Crystal record: Sc6Ir3Ni2Pd (Cmmm)

This crystal was built from Sc2RuPd (P4/mmm) by replacing Ru by Ir, then replacing 66.7% of the Pd by Ni in an ordered pattern.

Method
The DFT code relaxed the cell in r2SCAN, with the DFT code's soft PAW datasets, plane waves to 500 eV, Gaussian smearing of 0.1 eV. A copy was also relaxed with the hybrid HSE06 and PBEsol.

Computing times, on virtual CPUs of a shared AMD EPYC server
Method | k-points | One run
r2SCAN | 8×5×8 | 2 min on 1 CPU
PBEsol | 8×5×8 | 75 s on 1 CPU
HSE06 | 8×5×8 | 46 s on 12 CPUs
One run is the wall time to compute the 12-atom cell from scratch, at fixed geometry with those k-points, plus any analysis of its bands, orbitals and charges, which differs between methods.

The properties listed below are for a state with no moment on Ni. HSE06 tends to make a metal's bands too wide and its moments too large, so a GGA is often nearer to measurement. The density of states is a broadened average over interpolated bands, and can be 20% or more from the value at the Fermi level itself.

Properties
Formation energy (eV/atom): r2SCAN gives −0.884, HSE06 gives −0.956, PBEsol gives −0.815
Volume per atom (Å³): r2SCAN gives 16.49, HSE06 gives 16.52, PBEsol gives 16.13
Bulk modulus (GPa): PBEsol gives 148
Density of states within 0.4 eV of E_F (states/eV per atom): r2SCAN gives 0.50, HSE06 gives 0.39, PBEsol gives 0.55
Shear modulus (GPa): PBEsol gives 56

It has no band gap in r2SCAN. It has none in HSE06 either.

Stability
At 0 K, r2SCAN finds no imaginary vibration at the zone centre. Its r2SCAN energy of mixing from Sc2IrPd and Sc2IrNi in the P4/mmm structure is +7 meV/atom.

Structure
The crystal is orthorhombic (Cmmm). Its primitive cell in extended XYZ format, in Å:
12
Lattice="-3.1879 -3.1879 0 0 0 -6.4969 6.3722 -3.1843 0" pbc="T T T"
Sc 0 0 -4.881
Sc 3.163 -3.163 -4.856
Sc 0.021 -3.209 -4.856
Sc 0 0 -1.616
Sc 3.163 -3.163 -1.641
Sc 0.021 -3.209 -1.641
Ir -1.594 -1.594 0
Ir 1.596 -4.784 0
Ir 1.589 -1.589 0
Pd -1.594 -1.594 -3.248
Ni 1.577 -4.765 -3.248
Ni 1.607 -1.607 -3.248